Relaxed structures: In2PAs

In In2PAs, a fraction x of the P atoms was replaced by Sb. Every composition used one cell of 16 atoms with 4 of these sites, and the atoms and the lattice relaxed.

In8Sb3PAs4 (R3m), relaxed in PBEsol (VASP):
{"group": "R3m", "cell": {"a": 8.807, "c": 21.588}, "sites": [["As", "3a", 0, 0, 0.4984], ["As", "9b", 0.1668, 0.3337, 0.8336], ["In", "3a", 0, 0, 0.1236], ["In", "3a", 0, 0, 0.6193], ["In", "9b", 0.0185, 0.5092, 0.6229], ["In", "9b", 0.1677, 0.3355, 0.4627], ["P", "3a", 0, 0, 0.0006], ["Sb", "9b", 0.0009, 0.5005, 0.0002]]}

In2SbAs (R3m), relaxed in PBEsol (VASP):
{"group": "R3m", "cell": {"a": 4.46, "c": 21.888}, "sites": [["As", "3a", 0, 0, 0.9996], ["In", "3a", 0, 0, 0.1201], ["In", "3a", 0, 0, 0.6296], ["Sb", "3a", 0, 0, 0.5007]]}
